Relaxed structures: Zr3NbC2N2

In Zr3NbC2N2, one Nb atom in 4 was replaced by Sb or W. All runs used one cell of 32 atoms, in which the atoms and the lattice relaxed.

Zr3NbC2N2 (P-6m2), relaxed in HSE06:
{"group": "P-6m2", "cell": {"a": 3.179, "c": 10.863}, "sites": [["C", "2i", "2/3", "1/3", 0.1189], ["N", "2i", "2/3", "1/3", 0.3757], ["Nb", "1a", 0, 0, 0], ["Zr", "1b", 0, 0, 0.5], ["Zr", "2h", "1/3", "2/3", 0.2432]]}

Zr3NbC2N2 (P-6m2), relaxed in HISS:
{"group": "P-6m2", "cell": {"a": 3.171, "c": 10.854}, "sites": [["C", "2i", "2/3", "1/3", 0.1192], ["N", "2i", "2/3", "1/3", 0.3757], ["Nb", "1a", 0, 0, 0], ["Zr", "1b", 0, 0, 0.5], ["Zr", "2h", "1/3", "2/3", 0.2432]]}

Sb substituting for Nb in Zr3NbC2N2 (P-6m2), 1 in 4, relaxed in r2SCAN:
{"group": "P-6m2", "cell": {"a": 6.413, "c": 10.987}, "sites": [["C", "2g", 0, 0, 0.1178], ["C", "6n", 0.0068, 0.5034, 0.123], ["N", "2g", 0, 0, 0.376], ["N", "6n", 0.0006, 0.5003, 0.3766], ["Nb", "3j", 0.1682, 0.3364, 0], ["Sb", "1e", "2/3", "1/3", 0], ["Zr", "1f", "2/3", "1/3", 0.5], ["Zr", "2h", "1/3", "2/3", 0.2487], ["Zr", "3k", 0.1663, 0.3325, 0.5], ["Zr", "6n", 0.3329, 0.1665, 0.2447]]}

Sb substituting for Nb in Zr3NbC2N2 (P-6m2), 1 in 4, relaxed in PBEsol:
{"group": "P-6m2", "cell": {"a": 6.373, "c": 10.877}, "sites": [["C", "2g", 0, 0, 0.1173], ["C", "6n", 0.0077, 0.5039, 0.1225], ["N", "2g", 0, 0, 0.3759], ["N", "6n", 0, 0.5, 0.3765], ["Nb", "3j", 0.1682, 0.3363, 0], ["Sb", "1e", "2/3", "1/3", 0], ["Zr", "1f", "2/3", "1/3", 0.5], ["Zr", "2h", "1/3", "2/3", 0.2493], ["Zr", "3k", 0.1664, 0.3328, 0.5], ["Zr", "6n", 0.3326, 0.1663, 0.2448]]}

Sb substituting for Nb in Zr3NbC2N2 (P-6m2), 1 in 4, relaxed in HSE06:
{"group": "P-6m2", "cell": {"a": 6.378, "c": 10.914}, "sites": [["C", "2g", 0, 0, 0.1177], ["C", "6n", 0.0055, 0.5028, 0.1227], ["N", "2g", 0, 0, 0.3758], ["N", "6n", 0.0011, 0.5005, 0.3765], ["Nb", "3j", 0.1678, 0.3355, 0], ["Sb", "1e", "2/3", "1/3", 0], ["Zr", "1f", "2/3", "1/3", 0.5], ["Zr", "2h", "1/3", "2/3", 0.2484], ["Zr", "3k", 0.1661, 0.3322, 0.5], ["Zr", "6n", 0.3331, 0.1666, 0.2449]]}

Sb substituting for Nb in Zr3NbC2N2 (P-6m2), 1 in 4, relaxed in HISS:
{"group": "P-6m2", "cell": {"a": 6.357, "c": 10.903}, "sites": [["C", "2g", 0, 0, 0.118], ["C", "6n", 0.0037, 0.5018, 0.1224], ["N", "2g", 0, 0, 0.3758], ["N", "6n", 0.0014, 0.5007, 0.3763], ["Nb", "3j", 0.1675, 0.335, 0], ["Sb", "1e", "2/3", "1/3", 0], ["Zr", "1f", "2/3", "1/3", 0.5], ["Zr", "2h", "1/3", "2/3", 0.2479], ["Zr", "3k", 0.1661, 0.3323, 0.5], ["Zr", "6n", 0.3333, 0.1667, 0.245]]}

W substituting for Nb in Zr3NbC2N2 (P-6m2), 1 in 4, relaxed in r2SCAN:
{"group": "P-6m2", "cell": {"a": 6.367, "c": 10.918}, "sites": [["C", "2g", 0, 0, 0.1193], ["C", "6n", 0.5028, 0.0056, 0.117], ["N", "2g", 0, 0, 0.375], ["N", "6n", 0.0017, 0.5008, 0.375], ["Nb", "3j", 0.1653, 0.3306, 0], ["W", "1e", "2/3", "1/3", 0], ["Zr", "1f", "2/3", "1/3", 0.5], ["Zr", "2h", "1/3", "2/3", 0.2421], ["Zr", "3k", 0.1665, 0.333, 0.5], ["Zr", "6n", 0.3333, 0.1666, 0.2439]]}

W substituting for Nb in Zr3NbC2N2 (P-6m2), 1 in 4, relaxed in PBEsol:
{"group": "P-6m2", "cell": {"a": 6.325, "c": 10.816}, "sites": [["C", "2g", 0, 0, 0.1189], ["C", "6n", 0.5026, 0.0053, 0.1165], ["N", "2g", 0, 0, 0.3752], ["N", "6n", 0.0014, 0.5007, 0.3751], ["Nb", "3j", 0.1653, 0.3306, 0], ["W", "1e", "2/3", "1/3", 0], ["Zr", "1f", "2/3", "1/3", 0.5], ["Zr", "2h", "1/3", "2/3", 0.2423], ["Zr", "3k", 0.1666, 0.3333, 0.5], ["Zr", "6n", 0.3333, 0.1667, 0.2442]]}

W substituting for Nb in Zr3NbC2N2 (P-6m2), 1 in 4, relaxed in HSE06:
{"group": "P-6m2", "cell": {"a": 6.337, "c": 10.851}, "sites": [["C", "2g", 0, 0, 0.1193], ["C", "6n", 0.5026, 0.0052, 0.117], ["N", "2g", 0, 0, 0.3747], ["N", "6n", 0.0019, 0.501, 0.3751], ["Nb", "3j", 0.1652, 0.3304, 0], ["W", "1e", "2/3", "1/3", 0], ["Zr", "1f", "2/3", "1/3", 0.5], ["Zr", "2h", "1/3", "2/3", 0.2419], ["Zr", "3k", 0.1664, 0.3329, 0.5], ["Zr", "6n", 0.3333, 0.1667, 0.2442]]}

W substituting for Nb in Zr3NbC2N2 (P-6m2), 1 in 4, relaxed in HISS:
{"group": "P-6m2", "cell": {"a": 6.322, "c": 10.836}, "sites": [["C", "2g", 0, 0, 0.1196], ["C", "6n", 0.5026, 0.0052, 0.1171], ["N", "2g", 0, 0, 0.3746], ["N", "6n", 0.0021, 0.5011, 0.3748], ["Nb", "3j", 0.1652, 0.3303, 0], ["W", "1e", "2/3", "1/3", 0], ["Zr", "1f", "2/3", "1/3", 0.5], ["Zr", "2h", "1/3", "2/3", 0.2419], ["Zr", "3k", 0.1663, 0.3325, 0.5], ["Zr", "6n", 0.3334, 0.1667, 0.244]]}
